Relaxed structures: ZrTiN2

In ZrTiN2, every Ti atom was replaced by V or Nb. Each began in the structure of ZrTiN2, and the atoms and the lattice relaxed within its symmetry.

ZrVN2 (R-3m), held on the lattice of ZrTiN2, relaxed in r2SCAN (VASP):
{"group": "R-3m", "cell": {"a": 3.134, "c": 15.262}, "sites": [["N", "6c", 0, 0, 0.2552], ["V", "3a", 0, 0, 0], ["Zr", "3b", 0, 0, 0.5]]}
